Relaxed structures: GaAl3As2Sb2

One point defect at a time was put into GaAl3As2Sb2: Al-on-As antisite; Ga interstitial. The perfect cell has 32 atoms. Its lattice was held, and the atoms relaxed.

A neutral Al-on-As antisite in GaAl3As2Sb2 (P-4m2), 32-atom cell, relaxed in r2SCAN:
32
Lattice="0 8.3846 0 -8.3846 0 0 4.1923 4.1923 11.7802" pbc="T T T"
Ga -6.269 2.096 0.035
Ga -2.115 2.096 0.035
Sb -6.27 4.229 1.559
Sb -2.115 4.229 1.559
Sb -6.27 8.348 1.559
Sb -2.115 8.348 1.559
Al 0 4.296 3.123
Al 0 8.281 3.123
Al -4.192 4.203 3.181
Al -4.192 8.374 3.181
As -4.192 2.096 4.512
Al 0 2.096 4.475
As -4.192 6.288 4.537
As 0 6.288 4.578
Al -6.267 6.288 5.904
Al -2.118 6.288 5.904
Al -6.238 10.481 5.926
Al -2.147 10.481 5.926
As -2.123 4.214 7.27
As 2.123 4.214 7.27
As -2.123 8.363 7.27
As 2.123 8.363 7.27
Al 0 4.217 8.58
Al 0 8.36 8.58
Al -4.192 4.226 8.653
Al -4.192 8.35 8.653
Sb 0 10.481 10.119
Sb 0 6.288 10.217
Sb -4.192 10.481 10.209
Sb -4.192 6.288 10.287
Ga -2.057 10.481 11.714
Ga 2.057 10.481 11.714

A neutral Al-on-As antisite in GaAl3As2Sb2 (P-4m2), 32-atom cell, relaxed in PBEsol:
32
Lattice="0 8.372 0 -8.372 0 0 4.186 4.186 11.7391" pbc="T T T"
Ga -6.257 2.093 0.042
Ga -2.115 2.093 0.042
Sb -6.261 4.227 1.554
Sb -2.111 4.227 1.554
Sb -6.261 8.331 1.554
Sb -2.111 8.331 1.554
Al 0 4.288 3.118
Al 0 8.27 3.118
Al -4.186 4.197 3.17
Al -4.186 8.361 3.17
As -4.186 2.093 4.496
Al 0 2.093 4.456
As -4.186 6.279 4.521
As 0 6.279 4.567
Al -6.255 6.279 5.884
Al -2.117 6.279 5.884
Al -6.233 10.465 5.9
Al -2.139 10.465 5.9
As -2.122 4.206 7.242
As 2.122 4.206 7.242
As -2.122 8.352 7.242
As 2.122 8.352 7.242
Al 0 4.214 8.544
Al 0 8.344 8.544
Al -4.186 4.225 8.626
Al -4.186 8.333 8.626
Sb 0 10.465 10.076
Sb 0 6.279 10.184
Sb -4.186 10.465 10.175
Sb -4.186 6.279 10.263
Ga -2.051 10.465 11.669
Ga 2.051 10.465 11.669

A neutral Ga interstitial in GaAl3As2Sb2 (P-4m2), 32-atom cell, relaxed in r2SCAN:
33
Lattice="0 8.3846 0 -8.3846 0 0 4.1923 4.1923 11.7802" pbc="T T T"
Ga 0 2.096 1.534
Sb -6.249 4.235 1.588
Sb -2.135 4.235 1.588
Sb -6.249 8.342 1.588
Sb -2.135 8.342 1.588
Al -4.192 4.201 3.232
Al 0 4.266 3.226
Al 0 8.311 3.226
Al -4.192 8.376 3.232
As -4.192 2.096 4.535
As 0 2.096 4.548
As -4.192 6.288 4.572
As 0 6.288 4.633
Al -6.275 2.096 5.892
Al -2.109 2.096 5.892
Al -6.268 6.288 5.942
Al -2.116 6.288 5.942
As -2.11 4.176 7.247
As 2.11 4.176 7.247
As -2.11 8.401 7.247
As 2.11 8.401 7.247
Al 0 4.147 8.553
Al -4.192 4.182 8.606
Al -4.192 8.395 8.606
Al 0 8.43 8.553
Sb 0 6.288 10.053
Sb -4.192 6.288 10.19
Sb -4.192 10.481 10.2
Sb 0 10.481 10.184
Ga -1.984 6.288 11.727
Ga 1.984 6.288 11.727
Ga -2.094 10.481 11.739
Ga 2.094 10.481 11.739

A neutral Ga interstitial in GaAl3As2Sb2 (P-4m2), 32-atom cell, relaxed in PBEsol:
33
Lattice="0 8.372 0 -8.372 0 0 4.186 4.186 11.7391" pbc="T T T"
Ga 0 2.093 1.535
Sb -6.244 4.224 1.58
Sb -2.128 4.224 1.58
Sb -6.244 8.334 1.58
Sb -2.128 8.334 1.58
Al -4.186 4.195 3.219
Al 0 4.271 3.221
Al 0 8.287 3.221
Al -4.186 8.363 3.219
As -4.186 2.093 4.514
As 0 2.093 4.518
As -4.186 6.279 4.553
As 0 6.279 4.637
Al -6.266 2.093 5.862
Al -2.106 2.093 5.862
Al -6.252 6.279 5.93
Al -2.12 6.279 5.93
As -2.111 4.165 7.222
As 2.111 4.165 7.222
As -2.111 8.393 7.222
As 2.111 8.393 7.222
Al 0 4.128 8.515
Al 0 8.43 8.515
Al -4.186 4.178 8.582
Al -4.186 8.38 8.582
Sb 0 6.279 9.995
Sb -4.186 6.279 10.171
Sb -4.186 10.465 10.166
Sb 0 10.465 10.16
Ga -1.968 6.279 11.681
Ga 1.968 6.279 11.681
Ga -2.096 10.465 11.702
Ga 2.096 10.465 11.702
